Relaxed structures: Ir2PtNiSi4

One point defect at a time was put into Ir2PtNiSi4: Si vacancy (site 4 of 4); Pt vacancy; Ir-on-Pt antisite. The perfect cell has 32 atoms. Its lattice was held, and the atoms relaxed.

A neutral Si vacancy (site 4 of 4) in Ir2PtNiSi4 (Pm), 32-atom cell, relaxed in PBE:
31
Lattice="-5.4079 0 -6.0029 5.4261 0 -6.0201 5.417 -6.9886 -0.0086" pbc="T T T"
Ir 2.717 -5.285 -10.231
Ir 2.692 -1.668 -10.184
Si 1.052 -3.457 -9.538
Si 0.974 0 -9.499
Si 4.486 -5.269 -8.538
Si -0.931 -1.72 -8.53
Pt 2.714 -3.518 -7.798
Pt -2.746 0 -7.827
Pt 2.725 0 -7.795
Ni 0.012 0 -7.288
Ni -0.006 -3.487 -7.237
Ni 5.411 -3.502 -7.246
Si 7.108 -5.233 -6.472
Si 1.691 -1.755 -6.464
Si 1.799 -5.311 -6.418
Si -3.618 -1.678 -6.409
Si 3.743 0 -5.573
Si -1.731 -3.468 -5.503
Si 3.686 -3.521 -5.512
Ir -0.02 -5.238 -4.859
Ir 5.397 -1.75 -4.868
Ir 5.395 -5.134 -4.814
Ir -0.022 -1.854 -4.805
Ir 2.683 -5.321 -4.172
Ir 2.708 -1.703 -4.219
Si 1.043 -3.532 -3.527
Si 0.904 0 -3.54
Si 4.497 -5.266 -2.537
Si -0.92 -1.723 -2.529
Pt 2.705 -3.471 -1.786
Ni 0.006 0 -1.214

A neutral Pt vacancy in Ir2PtNiSi4 (Pm), 32-atom cell, relaxed in PBE:
31
Lattice="-5.4079 0 -6.0029 5.4261 0 -6.0201 5.417 -6.9886 -0.0086" pbc="T T T"
Ir 2.716 -5.361 -10.268
Ir 2.71 -1.632 -10.182
Si 1.02 -3.493 -9.471
Si 1.009 0 -9.414
Si 4.499 -5.232 -8.567
Si -0.918 -1.756 -8.558
Si 4.462 -1.668 -8.52
Pt 2.716 -3.391 -7.796
Pt -2.689 0 -7.813
Ni -0.017 -3.518 -7.216
Ni 5.4 -3.471 -7.225
Ni 0.06 0 -7.215
Si 7.064 -5.356 -6.529
Si 1.749 -5.221 -6.47
Si 1.647 -1.632 -6.521
Si -1.645 0 -5.556
Si 3.88 0 -5.595
Si -1.762 -3.495 -5.467
Si 3.655 -3.493 -5.475
Ir -0.001 -5.165 -4.865
Ir 5.398 -5.146 -4.851
Ir 5.416 -1.824 -4.873
Ir -0.019 -1.842 -4.843
Ir 2.707 -1.628 -4.257
Ir 2.701 -5.357 -4.171
Si 1.011 -3.495 -3.459
Si 0.894 0 -3.512
Si 4.453 -5.321 -2.509
Pt 2.707 -3.598 -1.784
Ni 0.016 0 -1.221
Si 1.74 -1.768 -0.458

A neutral Ir-on-Pt antisite in Ir2PtNiSi4 (Pm), 32-atom cell, relaxed in PBE:
32
Lattice="-5.4079 0 -6.0029 5.4261 0 -6.0201 5.417 -6.9886 -0.0086" pbc="T T T"
Ir 2.717 -5.217 -10.202
Ir 2.717 -1.778 -10.221
Si 0.947 -3.494 -9.527
Si 1.008 0 -9.454
Si 4.505 -5.238 -8.546
Si -0.912 -1.751 -8.538
Si 4.486 -1.719 -8.541
Pt 2.704 -3.486 -7.808
Pt -2.693 0 -7.794
Ir 2.73 0 -7.809
Ni 0.001 -3.503 -7.228
Ni 5.418 -3.486 -7.237
Ni -0.003 0 -7.219
Si 7.159 -5.276 -6.476
Si 1.718 -5.233 -6.463
Si 1.742 -1.712 -6.468
Si 3.666 0 -5.559
Si -1.664 -3.503 -5.532
Si 3.753 -3.486 -5.54
Si -1.721 0 -5.516
Ir 5.407 -5.282 -4.863
Ir -0.01 -1.706 -4.855
Ir 5.402 -1.688 -4.855
Ir -0.015 -5.301 -4.847
Ir 2.708 -5.211 -4.209
Ir 2.708 -1.772 -4.19
Si 0.938 -3.494 -3.515
Si 0.99 0 -3.476
Si 4.477 -5.269 -2.53
Pt 2.695 -3.502 -1.796
Ni 0.012 0 -1.208
Si 1.709 -1.755 -0.451

A neutral Ir-on-Pt antisite in Ir2PtNiSi4 (Pm), 32-atom cell, relaxed in r2SCAN:
32
Lattice="-5.3742 0 -5.9666 5.3887 0 -5.9804 5.3814 -6.9424 -0.0069" pbc="T T T"
Ir 2.699 -1.776 -10.156
Ir 2.699 -5.172 -10.136
Si 0.93 -3.472 -9.466
Si 1 0 -9.387
Si 4.475 -5.204 -8.497
Si -0.906 -1.738 -8.49
Pt 2.676 -3.463 -7.753
Ir 2.705 0 -7.752
Pt -2.682 0 -7.739
Ni -0.01 -3.481 -7.193
Ni 5.372 -3.462 -7.2
Ni -0.014 0 -7.181
Si 1.712 -5.198 -6.415
Si 7.119 -5.241 -6.426
Si 1.737 -1.701 -6.419
Si -1.648 -3.479 -5.502
Si 3.734 -3.463 -5.509
Si -1.72 0 -5.478
Si 3.634 0 -5.517
Ir -0.013 -5.274 -4.817
Ir 5.373 -5.258 -4.832
Ir -0.008 -1.684 -4.825
Ir 5.369 -1.668 -4.824
Ir 2.692 -5.167 -4.182
Ir 2.691 -1.77 -4.162
Si 0.922 -3.47 -3.493
Si 0.985 0 -3.445
Si 4.449 -5.236 -2.519
Si -0.932 -1.706 -2.512
Pt 2.669 -3.48 -1.779
Ni 0.005 0 -1.208
Si 1.705 -1.744 -0.441
